Relaxed structures: Si

In pure Si, every Si atom was replaced by Ge or Sn. Each began in the structure of Si, and the atoms and the lattice relaxed within its symmetry.

Si (Fd-3m), relaxed in r2SCAN (our DFT code):
{"group": "Fd-3m", "origin": 2, "cell": {"a": 5.444}, "sites": [["Si", "8a", 0.125, 0.125, 0.125]]}

Si (Fd-3m), relaxed in rSCAN (VASP):
{"group": "Fd-3m", "origin": 2, "cell": {"a": 5.435}, "sites": [["Si", "8a", 0.125, 0.125, 0.125]]}

Si (Fd-3m), relaxed in HISS (our DFT code):
{"group": "Fd-3m", "origin": 2, "cell": {"a": 5.422}, "sites": [["Si", "8a", 0.125, 0.125, 0.125]]}

Sn (Fd-3m), relaxed in rSCAN (VASP):
{"group": "Fd-3m", "origin": 2, "cell": {"a": 6.572}, "sites": [["Sn", "8a", 0.125, 0.125, 0.125]]}

Sn (Fd-3m), relaxed in HISS (our DFT code):
{"group": "Fd-3m", "origin": 2, "cell": {"a": 6.509}, "sites": [["Sn", "8a", 0.125, 0.125, 0.125]]}
